Relaxed structures: Pb5S2Se3

In Pb5S2Se3, every Pb atom was replaced by Ge or Sn. Each began in the structure of Pb5S2Se3, and the atoms and the lattice relaxed within its symmetry.

Pb5S2Se3 (I4/mmm), relaxed in r2SCAN (our DFT code):
{"group": "I4/mmm", "cell": {"a": 4.315, "c": 30.468}, "sites": [["Pb", "2a", 0, 0, 0], ["Pb", "4e", 0, 0, 0.2023], ["Pb", "4e", 0, 0, 0.3977], ["S", "4e", 0, 0, 0.2991], ["Se", "2b", 0, 0, 0.5], ["Se", "4e", 0, 0, 0.1013]]}

Pb5S2Se3 (I4/mmm), relaxed in vdW-DF2 (VASP):
{"group": "I4/mmm", "cell": {"a": 4.47, "c": 31.556}, "sites": [["Pb", "2a", 0, 0, 0], ["Pb", "4e", 0, 0, 0.2025], ["Pb", "4e", 0, 0, 0.3975], ["S", "4e", 0, 0, 0.2989], ["Se", "2b", 0, 0, 0.5], ["Se", "4e", 0, 0, 0.1015]]}

Pb5S2Se3 (I4/mmm), relaxed in r2SCAN+rVV10+SOC (our DFT code):
{"group": "I4/mmm", "cell": {"a": 4.279, "c": 30.214}, "sites": [["Pb", "2a", 0, 0, 0], ["Pb", "4e", 0, 0, 0.2023], ["Pb", "4e", 0, 0, 0.3977], ["S", "4e", 0, 0, 0.2992], ["Se", "2b", 0, 0, 0.5], ["Se", "4e", 0, 0, 0.1013]]}

Pb5S2Se3 (I4/mmm), relaxed in CAM-B3LYP+SOC (our DFT code):
{"group": "I4/mmm", "cell": {"a": 4.344, "c": 30.688}, "sites": [["Pb", "2a", 0, 0, 0], ["Pb", "4e", 0, 0, 0.2028], ["Pb", "4e", 0, 0, 0.3978], ["S", "4e", 0, 0, 0.2983], ["Se", "2b", 0, 0, 0.5], ["Se", "4e", 0, 0, 0.1013]]}

Pb5S2Se3 (I4/mmm), relaxed in rev-vdW-DF2 (CP2K):
{"group": "I4/mmm", "cell": {"a": 4.369, "c": 30.845}, "sites": [["Pb", "2a", 0, 0, 0], ["Pb", "4e", 0, 0, 0.2021], ["Pb", "4e", 0, 0, 0.3978], ["S", "4e", 0, 0, 0.2993], ["Se", "2b", 0, 0, 0.5], ["Se", "4e", 0, 0, 0.1013]]}

Ge5S2Se3 (I4/mmm), unstable to distortion according to a learned potential, relaxed in r2SCAN (our DFT code):
{"group": "I4/mmm", "cell": {"a": 3.918, "c": 27.696}, "sites": [["Ge", "2a", 0, 0, 0], ["Ge", "4e", 0, 0, 0.2045], ["Ge", "4e", 0, 0, 0.399], ["S", "4e", 0, 0, 0.2971], ["Se", "2b", 0, 0, 0.5], ["Se", "4e", 0, 0, 0.1004]]}

Ge5S2Se3 (I4/mmm), unstable to distortion according to a learned potential, relaxed in AM05 (VASP):
{"group": "I4/mmm", "cell": {"a": 3.882, "c": 27.379}, "sites": [["Ge", "2a", 0, 0, 0], ["Ge", "4e", 0, 0, 0.2031], ["Ge", "4e", 0, 0, 0.3975], ["S", "4e", 0, 0, 0.2987], ["Se", "2b", 0, 0, 0.5], ["Se", "4e", 0, 0, 0.1013]]}

Ge5S2Se3 (I4/mmm), unstable to distortion according to a learned potential, relaxed in vdW-DF2 (VASP):
{"group": "I4/mmm", "cell": {"a": 4.124, "c": 29.338}, "sites": [["Ge", "2a", 0, 0, 0], ["Ge", "4e", 0, 0, 0.2068], ["Ge", "4e", 0, 0, 0.4011], ["S", "4e", 0, 0, 0.2949], ["Se", "2b", 0, 0, 0.5], ["Se", "4e", 0, 0, 0.0993]]}

Ge5S2Se3 (I4/mmm), unstable to distortion according to a learned potential, relaxed in r2SCAN+rVV10+SOC (our DFT code):
{"group": "I4/mmm", "cell": {"a": 3.899, "c": 27.508}, "sites": [["Ge", "2a", 0, 0, 0], ["Ge", "4e", 0, 0, 0.2035], ["Ge", "4e", 0, 0, 0.398], ["S", "4e", 0, 0, 0.2981], ["Se", "2b", 0, 0, 0.5], ["Se", "4e", 0, 0, 0.1011]]}

Ge5S2Se3 (I4/mmm), unstable to distortion according to a learned potential, relaxed in HSE06 (our DFT code):
{"group": "I4/mmm", "cell": {"a": 3.919, "c": 27.875}, "sites": [["Ge", "2a", 0, 0, 0], ["Ge", "4e", 0, 0, 0.2059], ["Ge", "4e", 0, 0, 0.4007], ["S", "4e", 0, 0, 0.2958], ["Se", "2b", 0, 0, 0.5], ["Se", "4e", 0, 0, 0.0993]]}

Ge5S2Se3 (I4/mmm), unstable to distortion according to a learned potential, relaxed in CAM-B3LYP+SOC (our DFT code) (doubtful: this method may have relaxed the cell to another structure than the given one):
{"group": "I4/mmm", "cell": {"a": 4.0, "c": 30.404}, "sites": [["Ge", "2a", 0, 0, 0], ["Ge", "4e", 0, 0, 0.211], ["Ge", "4e", 0, 0, 0.4108], ["S", "4e", 0, 0, 0.288], ["Se", "2b", 0, 0, 0.5], ["Se", "4e", 0, 0, 0.0909]]}

Ge5S2Se3 (I4/mmm), unstable to distortion according to a learned potential, relaxed in rev-vdW-DF2 (CP2K):
{"group": "I4/mmm", "cell": {"a": 3.973, "c": 28.031}, "sites": [["Ge", "2a", 0, 0, 0], ["Ge", "4e", 0, 0, 0.203], ["Ge", "4e", 0, 0, 0.3976], ["S", "4e", 0, 0, 0.2986], ["Se", "2b", 0, 0, 0.5], ["Se", "4e", 0, 0, 0.1014]]}

Sn5S2Se3 (I4/mmm), relaxed in vdW-DF2 (VASP):
{"group": "I4/mmm", "cell": {"a": 4.387, "c": 30.962}, "sites": [["S", "4e", 0, 0, 0.2981], ["Se", "2b", 0, 0, 0.5], ["Se", "4e", 0, 0, 0.1014], ["Sn", "2a", 0, 0, 0], ["Sn", "4e", 0, 0, 0.203], ["Sn", "4e", 0, 0, 0.3976]]}

Sn5S2Se3 (I4/mmm), relaxed in r2SCAN+rVV10+SOC (our DFT code):
{"group": "I4/mmm", "cell": {"a": 4.174, "c": 29.475}, "sites": [["S", "4e", 0, 0, 0.299], ["Se", "2b", 0, 0, 0.5], ["Se", "4e", 0, 0, 0.1012], ["Sn", "2a", 0, 0, 0], ["Sn", "4e", 0, 0, 0.2026], ["Sn", "4e", 0, 0, 0.3975]]}

Sn5S2Se3 (I4/mmm), relaxed in CAM-B3LYP+SOC (our DFT code) (doubtful: it relaxed to a cell whose proportions differ from the given one's by over 8%):
{"group": "I4/mmm", "cell": {"a": 4.258, "c": 32.876}, "sites": [["S", "4e", 0, 0, 0.2858], ["Se", "2b", 0, 0, 0.5], ["Se", "4e", 0, 0, 0.0895], ["Sn", "2a", 0, 0, 0], ["Sn", "4e", 0, 0, 0.2087], ["Sn", "4e", 0, 0, 0.4106]]}

Sn5S2Se3 (I4/mmm), held on the lattice of Pb5S2Se3, relaxed in r2SCAN (our DFT code):
{"group": "I4/mmm", "cell": {"a": 4.315, "c": 30.469}, "sites": [["S", "4e", 0, 0, 0.2934], ["Se", "2b", 0, 0, 0.5], ["Se", "4e", 0, 0, 0.0969], ["Sn", "2a", 0, 0, 0], ["Sn", "4e", 0, 0, 0.2062], ["Sn", "4e", 0, 0, 0.4026]]}

Sn5S2Se3 (I4/mmm), held on the lattice of Pb5S2Se3, relaxed in vdW-DF2 (VASP):
{"group": "I4/mmm", "cell": {"a": 4.47, "c": 31.551}, "sites": [["S", "4e", 0, 0, 0.295], ["Se", "2b", 0, 0, 0.5], ["Se", "4e", 0, 0, 0.0994], ["Sn", "2a", 0, 0, 0], ["Sn", "4e", 0, 0, 0.2055], ["Sn", "4e", 0, 0, 0.4]]}

Sn5S2Se3 (I4/mmm), held on the lattice of Pb5S2Se3, relaxed in r2SCAN+rVV10+SOC (our DFT code):
{"group": "I4/mmm", "cell": {"a": 4.279, "c": 30.213}, "sites": [["S", "4e", 0, 0, 0.2954], ["Se", "2b", 0, 0, 0.5], ["Se", "4e", 0, 0, 0.0989], ["Sn", "2a", 0, 0, 0], ["Sn", "4e", 0, 0, 0.205], ["Sn", "4e", 0, 0, 0.4002]]}

Sn5S2Se3 (I4/mmm), held on the lattice of Pb5S2Se3, relaxed in HSE06 (our DFT code):
{"group": "I4/mmm", "cell": {"a": 4.311, "c": 30.44}, "sites": [["S", "4e", 0, 0, 0.2935], ["Se", "2b", 0, 0, 0.5], ["Se", "4e", 0, 0, 0.0971], ["Sn", "2a", 0, 0, 0], ["Sn", "4e", 0, 0, 0.2064], ["Sn", "4e", 0, 0, 0.4026]]}

Sn5S2Se3 (I4/mmm), held on the lattice of Pb5S2Se3, relaxed in CAM-B3LYP+SOC (our DFT code):
{"group": "I4/mmm", "cell": {"a": 4.344, "c": 30.687}, "sites": [["S", "4e", 0, 0, 0.2917], ["Se", "2b", 0, 0, 0.5], ["Se", "4e", 0, 0, 0.0957], ["Sn", "2a", 0, 0, 0], ["Sn", "4e", 0, 0, 0.2074], ["Sn", "4e", 0, 0, 0.4042]]}
